Relaxed structures: La2Ni2I

In La2Ni2I, every Ni atom was replaced by Mn, Co or Cu. Each began in the structure of La2Ni2I, and the atoms and the lattice relaxed within its symmetry.

La2Ni2I (P-6m2), relaxed in PBE (SIESTA):
{"group": "P-6m2", "cell": {"a": 4.132, "c": 8.92}, "sites": [["I", "1f", "2/3", "1/3", 0.5], ["La", "2g", 0, 0, 0.2096], ["Ni", "1c", "1/3", "2/3", 0], ["Ni", "1e", "2/3", "1/3", 0]]}

La2Mn2I (P-6m2), relaxed in PBE (SIESTA):
{"group": "P-6m2", "cell": {"a": 4.0, "c": 9.431}, "sites": [["I", "1f", "2/3", "1/3", 0.5], ["La", "2g", 0, 0, 0.2188], ["Mn", "1c", "1/3", "2/3", 0], ["Mn", "1e", "2/3", "1/3", 0]]}

La2Co2I (P-6m2), relaxed in PBE (SIESTA):
{"group": "P-6m2", "cell": {"a": 4.045, "c": 9.057}, "sites": [["Co", "1c", "1/3", "2/3", 0], ["Co", "1e", "2/3", "1/3", 0], ["I", "1f", "2/3", "1/3", 0.5], ["La", "2g", 0, 0, 0.2097]]}

La2Cu2I (P-6m2), relaxed in PBEsol (VASP):
{"group": "P-6m2", "cell": {"a": 4.197, "c": 8.555}, "sites": [["Cu", "1c", "1/3", "2/3", 0], ["Cu", "1e", "2/3", "1/3", 0], ["I", "1f", "2/3", "1/3", 0.5], ["La", "2g", 0, 0, 0.2149]]}

La2Cu2I (P-6m2), relaxed in PBE (SIESTA):
{"group": "P-6m2", "cell": {"a": 4.282, "c": 8.812}, "sites": [["Cu", "1c", "1/3", "2/3", 0], ["Cu", "1e", "2/3", "1/3", 0], ["I", "1f", "2/3", "1/3", 0.5], ["La", "2g", 0, 0, 0.2104]]}

La2Cu2I (P-6m2), held on the lattice of La2Ni2I, relaxed in PBEsol (VASP):
{"group": "P-6m2", "cell": {"a": 4.062, "c": 8.697}, "sites": [["Cu", "1c", "1/3", "2/3", 0], ["Cu", "1e", "2/3", "1/3", 0], ["I", "1f", "2/3", "1/3", 0.5], ["La", "2g", 0, 0, 0.2189]]}

La2Cu2I (P-6m2), held on the lattice of La2Ni2I, relaxed in PBE (SIESTA):
{"group": "P-6m2", "cell": {"a": 4.132, "c": 8.921}, "sites": [["Cu", "1c", "1/3", "2/3", 0], ["Cu", "1e", "2/3", "1/3", 0], ["I", "1f", "2/3", "1/3", 0.5], ["La", "2g", 0, 0, 0.2139]]}
